Trigonal YSc2N from first principles

The starting structure is a calculated one from the Alexandria database (agm001936229).

Method
We optimised the atoms and lattice with plane-wave r2SCAN in our DFT code, keeping the symmetry. We then ran the hybrid HSE06 (our DFT code) on the result. For comparison we relaxed it with PBEsol (our DFT code) and the machine-learned potential SevenNet-0.

Computing times, on virtual CPUs of a shared AMD EPYC server
Method | k-points | One run
r2SCAN (our DFT code) | 12×12×12 | 46 s on 1 CPU
r2SCAN (VASP) | 12×12×12 | not given
PBEsol (our DFT code) | 12×12×12 | 27 s on 1 CPU
v2-sregTM (VASP) | 12×12×12 | not given
r2SCAN+D3(BJ)+SOC (our DFT code) | 12×12×12 | 91 s on 1 CPU
HSE06 (our DFT code) | 11×11×11 | 35 s on 8 CPUs
SevenNet-0 | n/a | under 1 s on 1 CPU
One run is the wall time to compute the 4-atom cell from scratch, at fixed geometry with those k-points, plus any analysis of its bands, orbitals and charges, which differs between methods.

The Fermi velocity is from interpolated bands, which at times puts it 10 to 20% too low. HSE06 tends to make a metal's bands too wide and its moments too large, so a GGA is often nearer to measurement. The density of states is a broadened average over interpolated bands, and can be 20% or more from the value at the Fermi level itself.

Structure
The crystal is trigonal (R-3m). Its primitive cell in extended XYZ format, in Å:
4
Lattice="1.6409 2.8421 0 -1.6409 2.8421 0 0 -1.8948 8.475" pbc="T T T"
N 0 1.895 4.238
Sc 0 0 5.442
Sc 0 3.79 3.033
Y 0 0 0

Properties
Property | r2SCAN | HSE06 | PBEsol | SevenNet-0
Formation energy (eV/atom) | −0.975 | n/a | −0.965 | −1.053
Volume per atom (Å³) | 19.76 | n/a | 19.03 | 19.50
Bulk modulus (GPa) | n/a | n/a | 75 | 85
Density of states at E_F (states/eV per atom) | 1.15 | 0.87 | 1.05 | n/a
Shear modulus (GPa) | n/a | n/a | 37 | 27
Debye temperature from elasticity (K) | n/a | n/a | 370 | 319
Highest phonon at Γ (cm⁻¹) | n/a | n/a | 441 | 449
Mean Fermi velocity (10⁵ m/s) | 1.9 | 2.1 | 1.9 | n/a

It has no band gap in r2SCAN, and the states at the Fermi level are mainly Sc d and Y d. It has none in HSE06 either.

Stability
At 0 K, PBEsol finds no imaginary vibration at the zone centre.